Relaxed structures: KF

In KF, a fraction x of the K atoms was replaced by Rb. Every composition used one cell of 8 atoms with 4 of these sites, and the atoms and the lattice relaxed.

KF (Fm-3m), relaxed in PBEsol (Quantum ESPRESSO):
{"group": "Fm-3m", "cell": {"a": 5.292}, "sites": [["F", "4b", 0, 0, 0.5], ["K", "4a", 0, 0, 0]]}

RbK3F4 (Pm-3m), relaxed in PBEsol (Quantum ESPRESSO):
{"group": "Pm-3m", "cell": {"a": 5.383}, "sites": [["F", "1b", 0.5, 0.5, 0.5], ["F", "3d", 0, 0, 0.5], ["K", "3c", 0, 0.5, 0.5], ["Rb", "1a", 0, 0, 0]]}

RbK3F4 (Pm-3m), relaxed in rSCAN (GPAW):
{"group": "Pm-3m", "cell": {"a": 5.387}, "sites": [["F", "1b", 0.5, 0.5, 0.5], ["F", "3d", 0, 0, 0.5], ["K", "3c", 0, 0.5, 0.5], ["Rb", "1a", 0, 0, 0]]}

RbKF2 (P4/mmm), relaxed in PBEsol (Quantum ESPRESSO):
{"group": "P4/mmm", "cell": {"a": 3.866, "c": 5.464}, "sites": [["F", "1b", 0, 0, 0.5], ["F", "1c", 0.5, 0.5, 0], ["K", "1d", 0.5, 0.5, 0.5], ["Rb", "1a", 0, 0, 0]]}

RbKF2 (P4/mmm), relaxed in PBE (VASP):
{"group": "P4/mmm", "cell": {"a": 3.96, "c": 5.597}, "sites": [["F", "1b", 0, 0, 0.5], ["F", "1c", 0.5, 0.5, 0], ["K", "1d", 0.5, 0.5, 0.5], ["Rb", "1a", 0, 0, 0]]}

RbKF2 (P4/mmm), relaxed in rSCAN (GPAW):
{"group": "P4/mmm", "cell": {"a": 3.867, "c": 5.467}, "sites": [["F", "1b", 0, 0, 0.5], ["F", "1c", 0.5, 0.5, 0], ["K", "1d", 0.5, 0.5, 0.5], ["Rb", "1a", 0, 0, 0]]}

Rb3KF4 (Pm-3m), relaxed in rSCAN (GPAW):
{"group": "Pm-3m", "cell": {"a": 5.543}, "sites": [["F", "1a", 0, 0, 0], ["F", "3c", 0, 0.5, 0.5], ["K", "1b", 0.5, 0.5, 0.5], ["Rb", "3d", 0, 0, 0.5]]}

RbF (Fm-3m), relaxed in rSCAN (GPAW):
{"group": "Fm-3m", "cell": {"a": 5.611}, "sites": [["F", "4b", 0, 0, 0.5], ["Rb", "4a", 0, 0, 0]]}
